Crystal record: Sc6Ge2N (Fm-3m)

Sc6Ge2N was built from Sc6Sn2N (Fm-3m) by replacing Sn by Ge.

Structure relaxed by r2SCAN in the program VASP. Also run on that structure: the hybrid HSE06 (VASP). Relaxed separately: PBEsol (Quantum ESPRESSO) and the machine-learned potential PET-MAD-S 1.6.

Computing times, on virtual CPUs of a shared AMD EPYC server
Method | k-points | One run
r2SCAN (VASP) | 6×6×6 | not given
r2SCAN (GPAW) | 6×6×6 | 21 min on 6 CPUs
PBEsol (Quantum ESPRESSO) | 6×6×6 | not given
SCAN (VASP) | 6×6×6 | not given
HSE06 (VASP) | 6×6×6 | not given
PET-MAD-S 1.6 | n/a | under 1 s on 1 CPU
One run is the wall time to compute the 9-atom cell from scratch, at fixed geometry with those k-points, plus any analysis of its bands, orbitals and charges, which differs between methods. HSE06 (VASP) takes its exact exchange from every second k-point along each axis.

HSE06 tends to make a metal's bands too wide and its moments too large, so a GGA is often nearer to measurement. The density of states is a broadened average over interpolated bands, and can be 20% or more from the value at the Fermi level itself. The k-mesh alone can make changes of about 3% in the density of states, so its trend here is hardly resolved.

The crystal is cubic (Fm-3m). Its primitive cell in POSCAR format:
Sc6Ge2N
1.0
0 4.365 4.365
4.365 0 4.365
4.365 4.365 0
N Sc Ge
1 6 2
Direct
0 0 0
0.7525 0.2475 0.2475
0.2475 0.7525 0.7525
0.2475 0.7525 0.2475
0.7525 0.2475 0.7525
0.2475 0.2475 0.7525
0.7525 0.7525 0.2475
0.25 0.25 0.25
0.75 0.75 0.75

At 0 K, PET-MAD-S 1.6 finds it unstable, with imaginary vibration in a supercell of 72 atoms (down to 28i cm⁻¹).

Formation energy (eV/atom): r2SCAN gives −0.888, PBEsol gives −0.901, PET-MAD-S 1.6 gives −0.893
Volume per atom (Å³): r2SCAN gives 18.48, PBEsol gives 17.89, PET-MAD-S 1.6 gives 18.44
Bulk modulus (GPa): PET-MAD-S 1.6 gives 90
Density of states within 0.4 eV of E_F (states/eV per atom): r2SCAN gives 0.99, HSE06 gives 0.76, PBEsol gives 0.99

It has no band gap in r2SCAN, and the states at the Fermi level are mainly Sc d. It has none in HSE06 either.